Relaxed structures: GaAlSb2

Shear strain was applied to GaAlSb2 between [100] and [010]. The strain is the decrease of the right angle between them, in hundredths of a radian. Indices refer to the conventional cell of the ordered crystal (Pmc21). On the hexagonal axes of the simpler crystal in which Al and Ga aren't told apart, [010] is of the type <10-10> and [100] is of the type <11-20>. Only the atoms relaxed in the strained cells.

GaAlSb2 (Pmc21), relaxed in PBE (VASP):
{"group": "Pmc2_1", "cell": {"a": 4.397, "b": 7.579, "c": 7.226}, "sites": [["Al", "2a", 0, 0.3332, 0.9996], ["Ga", "2b", 0.5, 0.166, 0.4992], ["Sb", "2a", 0, 0.3323, 0.6253], ["Sb", "2b", 0.5, 0.1672, 0.1257]]}

GaAlSb2 (Pmc21), +1.8% shear strain between [100] and [010], relaxed in PBE (VASP):
{"group": "P2_1", "cell": {"a": 4.397, "b": 7.226, "c": 7.579, "beta": 91.03}, "sites": [["Al", "2a", 0.0002, 0.4996, 0.3332], ["Ga", "2a", 0.4991, 0.4992, 0.834], ["Sb", "2a", 0.0041, 0.1253, 0.3324], ["Sb", "2a", 0.4969, 0.6257, 0.1671]]}

GaAlSb2 (Pmc21), +3.6% shear strain between [100] and [010], relaxed in PBE (VASP):
{"group": "P2_1", "cell": {"a": 4.398, "b": 7.226, "c": 7.58, "beta": 92.06}, "sites": [["Al", "2a", 0.0004, 0.4996, 0.3333], ["Ga", "2a", 0.4983, 0.4992, 0.834], ["Sb", "2a", 0.0081, 0.1253, 0.3325], ["Sb", "2a", 0.4938, 0.6257, 0.1671]]}

GaAlSb2 (Pmc21), +5.4% shear strain between [100] and [010], relaxed in PBE (VASP):
{"group": "P2_1", "cell": {"a": 4.399, "b": 7.226, "c": 7.582, "beta": 93.09}, "sites": [["Al", "2a", 0.0008, 0.4996, 0.3332], ["Ga", "2a", 0.4976, 0.4992, 0.8339], ["Sb", "2a", 0.012, 0.1253, 0.3328], ["Sb", "2a", 0.4908, 0.6257, 0.1669]]}
